Relaxed structures: Pt3CuAl2

Films of Pt3CuAl2 with (110) faces were cut to different thicknesses. Each has the bulk's composition, and bare surfaces. The in-plane lattice was held at the bulk's, and all atoms relaxed.

The (110) surface of Pt3CuAl2 (P4/mmm), 4.0 Å film, relaxed in r2SCAN:
12
Lattice="10.3634 0 0 0 4.0269 0 0 0 15.0003" pbc="T T F"
Al 1.597 0 6.373
Al 8.766 0 6.373
Pt 0 2.013 6.423
Pt 3.035 2.013 6.538
Pt 7.328 2.013 6.538
Cu 5.182 0 6.88
Cu 5.182 2.013 8.12
Pt 3.035 0 8.462
Pt 7.328 0 8.462
Pt 0 0 8.578
Al 1.597 2.013 8.628
Al 8.766 2.013 8.628

The (110) surface of Pt3CuAl2 (P4/mmm), 4.0 Å film, relaxed in PBEsol:
12
Lattice="10.3697 0 0 0 4.0055 0 0 0 15.0003" pbc="T T F"
Al 1.608 0 6.352
Al 8.762 0 6.352
Pt 0 2.003 6.447
Pt 3.063 2.003 6.554
Pt 7.306 2.003 6.554
Cu 5.185 0 6.858
Cu 5.185 2.003 8.142
Pt 3.063 0 8.447
Pt 7.306 0 8.447
Pt 0 0 8.553
Al 1.608 2.003 8.649
Al 8.762 2.003 8.649

The (110) surface of Pt3CuAl2 (P4/mmm), 6.0 Å film, relaxed in r2SCAN:
18
Lattice="10.3634 0 0 0 4.0269 0 0 0 17.0007" pbc="T T F"
Al 1.683 0 6.297
Al 8.68 0 6.297
Pt 0 2.013 6.487
Pt 3.153 2.013 6.559
Pt 7.21 2.013 6.559
Cu 5.182 0 6.757
Pt 0 0 8.5
Pt 3.262 0 8.5
Pt 7.101 0 8.5
Al 1.644 2.013 8.5
Cu 5.182 2.013 8.5
Al 8.72 2.013 8.5
Cu 5.182 0 10.243
Pt 3.153 2.013 10.442
Pt 7.21 2.013 10.442
Pt 0 2.013 10.514
Al 1.683 0 10.704
Al 8.68 0 10.704

The (110) surface of Pt3CuAl2 (P4/mmm), 6.0 Å film, relaxed in PBEsol:
18
Lattice="10.3697 0 0 0 4.0055 0 0 0 17.0007" pbc="T T F"
Al 1.712 0 6.307
Al 8.658 0 6.307
Pt 0 2.003 6.516
Pt 3.23 2.003 6.588
Pt 7.14 2.003 6.588
Cu 5.185 0 6.717
Pt 0 0 8.5
Pt 3.294 0 8.5
Pt 7.076 0 8.5
Al 1.661 2.003 8.5
Cu 5.185 2.003 8.5
Al 8.709 2.003 8.5
Cu 5.185 0 10.284
Pt 3.23 2.003 10.413
Pt 7.14 2.003 10.413
Pt 0 2.003 10.484
Al 1.712 0 10.694
Al 8.658 0 10.694

The (110) surface of Pt3CuAl2 (P4/mmm), 8.0 Å film, relaxed in r2SCAN:
24
Lattice="10.3634 0 0 0 4.0269 0 0 0 19.001" pbc="T T F"
Al 1.672 0 6.272
Al 8.691 0 6.272
Pt 3.164 2.013 6.515
Pt 7.199 2.013 6.515
Cu 5.182 0 6.636
Pt 0 2.013 6.559
Cu 5.182 2.013 8.301
Pt 0 0 8.534
Pt 3.387 0 8.528
Pt 6.977 0 8.528
Al 1.738 2.013 8.476
Al 8.625 2.013 8.476
Al 1.738 0 10.525
Al 8.625 0 10.525
Pt 0 2.013 10.467
Pt 3.387 2.013 10.473
Pt 6.977 2.013 10.473
Cu 5.182 0 10.7
Pt 0 0 12.442
Cu 5.182 2.013 12.365
Pt 3.164 0 12.486
Pt 7.199 0 12.486
Al 1.672 2.013 12.729
Al 8.691 2.013 12.729

The (110) surface of Pt3CuAl2 (P4/mmm), 8.0 Å film, relaxed in PBEsol:
24
Lattice="10.3697 0 0 0 4.0055 0 0 0 19.001" pbc="T T F"
Al 1.699 0 6.273
Al 8.671 0 6.273
Pt 3.221 2.003 6.548
Pt 7.148 2.003 6.548
Pt 0 2.003 6.571
Cu 5.185 0 6.651
Cu 5.185 2.003 8.361
Pt 0 0 8.535
Pt 3.392 0 8.535
Pt 6.978 0 8.535
Al 1.736 2.003 8.475
Al 8.634 2.003 8.475
Al 1.736 0 10.526
Al 8.634 0 10.526
Pt 0 2.003 10.466
Pt 3.392 2.003 10.466
Pt 6.978 2.003 10.466
Cu 5.185 0 10.64
Cu 5.185 2.003 12.35
Pt 0 0 12.431
Pt 3.221 0 12.453
Pt 7.148 0 12.453
Al 1.699 2.003 12.728
Al 8.671 2.003 12.728
